LiAgSbNi3O8 (R3m)

LiAgSbNi3O8 was built from Li2FeNi3O8 (R-3m) by replacing 50% of the Li by Ag in an ordered pattern, then replacing Fe by Sb.

How was it computed?
We optimised the atoms and lattice with plane-wave PBEsol in VASP, keeping the symmetry. We then ran PBE+U (GPAW; U = 4.0 eV on Fe 3d, U = 6.2 eV on Ni 3d) on the result. For comparison we relaxed it with the machine-learned potential PET-OMat-S.

Computing times, on virtual CPUs of a shared server
Method | k-points | One run
PBEsol (VASP) | 7×7×7 | not given
PBE+U (GPAW) | 7×7×7 | 8.6 min on 8 CPUs
r2SCAN (VASP) | 7×7×7 | not given
PET-OMat-S | n/a | under 1 s on 1 CPU
One run is the wall time to compute the 14-atom cell from scratch, at fixed geometry with those k-points, plus any analysis of its bands, orbitals and charges, which differs between methods.

The density of states is a broadened average over interpolated bands, and can be 20% or more from the value at the Fermi level itself. PBEsol often misses the gap of magnetic compounds like this one. The spins were started parallel, and another order may lie lower.

Where are the atoms?
Trigonal, R3m (No. 160, hexagonal axes), with a = 5.888 Å, c = 15.064 Å
Ag 3a (0, 0, 0.1430)
Li 3a (0, 0, 0.8735)
O 3a (0, 0, 0.2796), 9b (0.1861, 0.3722, 0.0751), 9b (0.0290, 0.5145, 0.2512), 3a (0, 0, 0.7260)
Sb 3a (0, 0, 0.5000)
Ni 9b (0.1686, 0.3371, 0.3330)

What is known of its stability?
At 0 K, PET-OMat-S finds no imaginary vibration at the zone centre.

What does the calculation predict?
Property | Method and value
Formation energy (eV/atom) | PBEsol gives −1.056
Spin moment per atom (μB) | PBEsol gives 0.21, PBE+U gives 0.21
Volume per atom (Å³) | PBEsol gives 10.77, PET-OMat-S gives 11.46
Bulk modulus (GPa) | PET-OMat-S gives 113
Density of states within 0.4 eV of E_F (states/eV per atom) | PBEsol gives 0.41, PBE+U gives 0.33

It has no band gap in PBEsol, and the states at the Fermi level are mainly Ni d and O p.